Trigonal NbHf2SiC4 from first principles

This crystal was built from NbTi2SiC4 (P3m1; itself made from SiC by substitution) by replacing Ti by Hf.

How was it computed?
We optimised the atoms and lattice with plane-wave r2SCAN in VASP, keeping the symmetry. We then ran RPA@r2SCAN (VASP) on the result. For comparison we relaxed it with PBEsol (VASP).

Computing times, on virtual CPUs of a shared Intel Xeon server
Method | k-points | One run
r2SCAN (VASP) | 14×14×4 | not given
r2SCAN (GPAW) | 14×14×4 | 5.3 min on 4 CPUs
PBEsol (VASP) | 14×14×4 | not given
SCAN (VASP) | 14×14×4 | not given
HSE06 (VASP) | 12×12×4 | not given
RPA@r2SCAN (VASP) | n/a | not given
One run is the wall time to compute the 8-atom cell from scratch, at fixed geometry with those k-points, plus any analysis of its bands, orbitals and charges, which differs between methods. HSE06 (VASP) takes its exact exchange from every second k-point along each axis. The RPA's time for a cell covers about twenty starts of its program, on the primitive cell and several k-meshes, which count as one run.

The formation energy's elemental references include diamond-cubic C. The RPA's numerical error is about 5 meV per atom in a crystal with a clear gap and 15 in one without, or at times three times that, so it doesn't resolve smaller differences. The density of states is a broadened average over interpolated bands, and can be 20% or more from the value at the Fermi level itself.

Where are the atoms?
data_NbHf2SiC4
_symmetry_space_group_name_H-M 'P3m1'
_symmetry_Int_Tables_number 156
_cell_length_a 3.392
_cell_length_b 3.392
_cell_length_c 11.264
_cell_angle_alpha 90
_cell_angle_beta 90
_cell_angle_gamma 120
loop_
_atom_site_label
_atom_site_fract_x
_atom_site_fract_y
_atom_site_fract_z
C1 0.6667 0.3333 0.7301
C2 0.3333 0.6667 0.2661
C3 0 0 0.5105
C4 0 0 0.9982
Si1 0 0 0.6839
Hf1 0.6667 0.3333 0.9305
Hf2 0 0 0.19
Nb1 0.3333 0.6667 0.4428

What does the calculation predict?
Property | r2SCAN | PBEsol | RPA@r2SCAN
Formation energy (eV/atom) | −0.226 | −0.059 | −0.090
Volume per atom (Å³) | 14.03 | 13.82 | n/a
Density of states at E_F (states/eV per atom) | 0.41 | 0.41 | n/a

It has no band gap in r2SCAN, and the states at the Fermi level are mainly Hf d and Nb d. It has none in HSE06 either.

What is known of its stability?
At 0 K, the machine-learned potential MACE-MPA-0 finds no imaginary vibration in a supercell of 32 atoms.